Relaxed structures: Zr3GeP

The P and Ge atoms of Zr3GeP were arranged in different patterns on the sites that they share. All patterns used one cell of 20 atoms with 8 of these sites, and the atoms and the lattice relaxed.

Zr3GeP (Cmcm), relaxed in r2SCAN+rVV10:
{"group": "Cmcm", "cell": {"a": 3.732, "b": 11.388, "c": 9.376}, "sites": [["Ge", "4c", 0, 0.2545, 0.75], ["P", "4a", 0, 0, 0], ["Zr", "4c", 0, 0.0693, 0.25], ["Zr", "8f", 0, 0.3571, 0.0647]]}

Zr3GeP (Cm), Cm order with 50% unlike pairs, relaxed in PBEsol:
{"group": "Cm", "cell": {"a": 7.399, "b": 18.854, "c": 5.901, "beta": 108.4}, "sites": [["Ge", "2a", 0.0001, 0.5, 0.5046], ["Ge", "2a", 0.4963, 0.5, 0.4865], ["Ge", "4b", 0.1262, 0.3716, 0.0042], ["P", "4b", 0.1258, 0.1249, 0.0041], ["P", "4b", 0.2543, 0.2527, 0.5145], ["Zr", "2a", 0.1531, 0.5, 0.1332], ["Zr", "2a", 0.1605, 0, 0.1326], ["Zr", "4b", 0.0868, 0.246, 0.8416], ["Zr", "4b", 0.2948, 0.0936, 0.7072], ["Zr", "4b", 0.3064, 0.4048, 0.7016], ["Zr", "4b", 0.4413, 0.1621, 0.3004], ["Zr", "4b", 0.4593, 0.338, 0.2978]]}

Zr3GeP (P-1), unstable to distortion according to a learned potential, relaxed in PBEsol:
{"group": "P-1", "cell": {"a": 5.7, "b": 7.484, "c": 10.352, "alpha": 68.82, "beta": 83.56, "gamma": 70.81}, "sites": [["Ge", "1b", 0, 0, 0.5], ["Ge", "1g", 0, 0.5, 0.5], ["Ge", "2i", 0.4975, 0.7561, 0.2353], ["P", "2i", 0.0083, 0.2466, 0.0007], ["P", "2i", 0.4915, 0.2642, 0.2299], ["Zr", "2i", 0.1253, 0.5884, 0.2432], ["Zr", "2i", 0.1372, 0.1021, 0.2443], ["Zr", "2i", 0.2933, 0.9515, 0.9383], ["Zr", "2i", 0.2936, 0.4617, 0.941], ["Zr", "2i", 0.3079, 0.126, 0.5842], ["Zr", "2i", 0.3117, 0.6369, 0.5797]]}

Zr3GeP (P-1), unstable to distortion according to a learned potential, relaxed in r2SCAN+rVV10:
{"group": "P-1", "cell": {"a": 5.881, "b": 7.457, "c": 10.31, "alpha": 68.8, "beta": 83.15, "gamma": 71.52}, "sites": [["Ge", "1b", 0, 0, 0.5], ["Ge", "1g", 0, 0.5, 0.5], ["Ge", "2i", 0.4919, 0.4935, 0.7635], ["P", "2i", 0.0057, 0.7486, 0.9988], ["P", "2i", 0.486, 0.9956, 0.7692], ["Zr", "2i", 0.1319, 0.3312, 0.7564], ["Zr", "2i", 0.1446, 0.8436, 0.7551], ["Zr", "2i", 0.2908, 0.3917, 0.0617], ["Zr", "2i", 0.2918, 0.9017, 0.0599], ["Zr", "2i", 0.3021, 0.2116, 0.417], ["Zr", "2i", 0.3065, 0.7169, 0.4218]]}

Zr3GeP (P1), Cm order with 38% unlike pairs, relaxed in r2SCAN:
20
Lattice="1.8566 5.6917 -0.0108 -7.4285 0.0007 -0.0001 3.7144 -0.0175 9.5501" pbc="T T T"
P -1.858 5.68 0.024
P 1.857 5.68 0.024
Zr -3.715 4.034 0.628
Zr -0.001 4.034 0.628
P -5.572 2.743 2.227
P -1.858 2.743 2.227
Zr -3.715 0.883 2.338
Zr -0.001 0.883 2.339
Zr -3.715 3.95 3.96
Zr -0.001 3.949 3.96
Ge -1.858 5.649 4.74
Ge 1.857 5.649 4.74
Zr -1.857 1.699 5.473
Zr 1.857 1.699 5.473
Zr -1.857 4.929 7.213
Zr 1.858 4.929 7.213
Ge 0 2.88 7.289
Ge 3.714 2.879 7.289
Zr -1.857 1.629 9.019
Zr 1.857 1.628 9.019

Zr3GeP (P1), Cm order with 38% unlike pairs, relaxed in PBEsol:
20
Lattice="1.8565 5.4828 -0.0141 -7.4277 0.0005 0.0005 3.7132 -0.0219 9.5696" pbc="T T T"
P -1.857 5.472 0.018
P 1.857 5.471 0.017
Zr -3.714 3.877 0.634
Zr 0 3.876 0.634
P -5.571 2.657 2.223
P -1.857 2.657 2.222
Zr -3.714 0.811 2.341
Zr -0.001 0.811 2.341
Zr -3.714 3.779 3.944
Zr -0.001 3.778 3.944
Ge -1.858 5.435 4.755
Ge 1.856 5.435 4.755
Zr -1.858 1.676 5.468
Zr 1.856 1.676 5.468
Zr -1.857 4.784 7.23
Zr 1.857 4.784 7.23
Ge -0.001 2.728 7.31
Ge 3.713 2.727 7.31
Zr -1.858 1.584 9.059
Zr 1.856 1.583 9.059
